Relaxed structures: TaTiSe4

One point defect at a time was put into TaTiSe4: Se vacancy (next to 3 Ta); Ti-on-Ta antisite; Ti interstitial. The perfect cell has 24 atoms. Its lattice was held, and the atoms relaxed.

A neutral Se vacancy (next to 3 Ta) in TaTiSe4 (P-6m2), 24-atom cell, relaxed in PBE+D3(BJ):
{"group": "P3m1", "cell": {"a": 6.87, "c": 12.121}, "sites": [["Se", "1a", 0, 0, 0.3994], ["Se", "1b", "1/3", "2/3", 0.1318], ["Se", "1b", "1/3", "2/3", 0.8666], ["Se", "3d", 0.3316, 0.1658, 0.1327], ["Se", "3d", 0.3322, 0.1661, 0.8669], ["Se", "3d", 0.5013, 0.0026, 0.3534], ["Se", "3d", 0.5022, 0.0044, 0.6403], ["Ta", "1c", "2/3", "1/3", 0.4971], ["Ta", "3d", 0.1881, 0.3763, 0.4963], ["Ti", "1c", "2/3", "1/3", 0.9998], ["Ti", "3d", 0.1666, 0.3332, 0.9995]]}

A neutral Ti-on-Ta antisite in TaTiSe4 (P-6m2), 24-atom cell, relaxed in PBE+D3(BJ):
{"group": "P-6m2", "cell": {"a": 6.87, "c": 12.121}, "sites": [["Se", "2h", "1/3", "2/3", 0.3666], ["Se", "2i", "2/3", "1/3", 0.133], ["Se", "6n", 0.1668, 0.3336, 0.1328], ["Se", "6n", 0.3292, 0.1646, 0.3616], ["Ta", "3k", 0.5068, 0.0135, 0.5], ["Ti", "1a", 0, 0, 0], ["Ti", "1b", 0, 0, 0.5], ["Ti", "3j", 0.5001, 0.0002, 0]]}

A neutral Ti interstitial in TaTiSe4 (P-6m2), 24-atom cell, relaxed in PBE+D3(BJ):
{"group": "P3m1", "cell": {"a": 6.87, "c": 12.121}, "sites": [["Se", "1b", "1/3", "2/3", 0.3628], ["Se", "1b", "1/3", "2/3", 0.6468], ["Se", "1c", "2/3", "1/3", 0.1282], ["Se", "1c", "2/3", "1/3", 0.8609], ["Se", "3d", 0.1659, 0.3317, 0.8646], ["Se", "3d", 0.1708, 0.3416, 0.1292], ["Se", "3d", 0.3339, 0.1669, 0.6408], ["Se", "3d", 0.3421, 0.171, 0.368], ["Ta", "1a", 0, 0, 0.5051], ["Ta", "3d", 0.0125, 0.5062, 0.5058], ["Ti", "1a", 0, 0, 0.2468], ["Ti", "1a", 0, 0, 0.9944], ["Ti", "3d", 0.5032, 0.0065, 0.9922]]}
